Computed properties of Sn3Bi2Se6 (P-31m)

This crystal was modelled from Sn3As2Se6 (P-3) by replacing As by Bi.

Method
The geometry is from r2SCAN (VASP, 450 eV cutoff) under symmetry constraints. Values from PBEsol (VASP) and the machine-learned potential PET-MAD-S 1.6 follow a separate relaxation.

Computing times, on virtual CPUs of a shared Intel Xeon server
Method | k-points | One run
r2SCAN (VASP) | 5×5×5 | not given
r2SCAN (GPAW) | 5×5×5 | 7.5 min on 8 CPUs
PBEsol (VASP) | 5×5×5 | not given
LAK (VASP) | 5×5×5 | not given
r2SCAN-L (VASP) | 5×5×5 | not given
HSE06 (VASP) | 6×6×6 | not given
PET-MAD-S 1.6 | n/a | under 1 s on 1 CPU
One run is the wall time to compute the 11-atom cell from scratch, at fixed geometry with those k-points, plus any analysis of its bands, orbitals and charges, which differs between methods. HSE06 (VASP) takes its exact exchange from every second k-point along each axis.

The density of states is a broadened average over interpolated bands, and can be 20% or more from the value at the Fermi level itself. A review of the runs doubts the band gap and density of states, as the cell's symmetry or starting geometry may have kept it from a lower structure.

Properties
Method | Formation energy (eV/atom) | Volume per atom (Å³) | Bulk modulus (GPa) | Density of states within 0.4 eV of E_F (states/eV per atom)
r2SCAN | −0.352 | 29.74 | n/a | 0.10
PBEsol | −0.352 | 28.60 | n/a | 0.15
PET-MAD-S 1.6 | −0.370 | 29.54 | 40 | n/a

It has no band gap in r2SCAN, and the states at the Fermi level are mainly Sn p and Se p. It has none in HSE06 either.

Stability
At 0 K, PET-MAD-S 1.6 finds it unstable, with imaginary vibration at the zone centre (down to 50i cm⁻¹).

Structure
data_Sn3Bi2Se6
_symmetry_space_group_name_H-M 'P-31m'
_symmetry_Int_Tables_number 162
_cell_length_a 7.16
_cell_length_b 7.16
_cell_length_c 7.368
_cell_angle_alpha 90
_cell_angle_beta 90
_cell_angle_gamma 120
loop_
_atom_site_label
_atom_site_fract_x
_atom_site_fract_y
_atom_site_fract_z
Bi1 0.3333 0.6667 0
Se1 0 0.6601 0.2433
Sn1 0 0 0
Sn2 0.3333 0.6667 0.5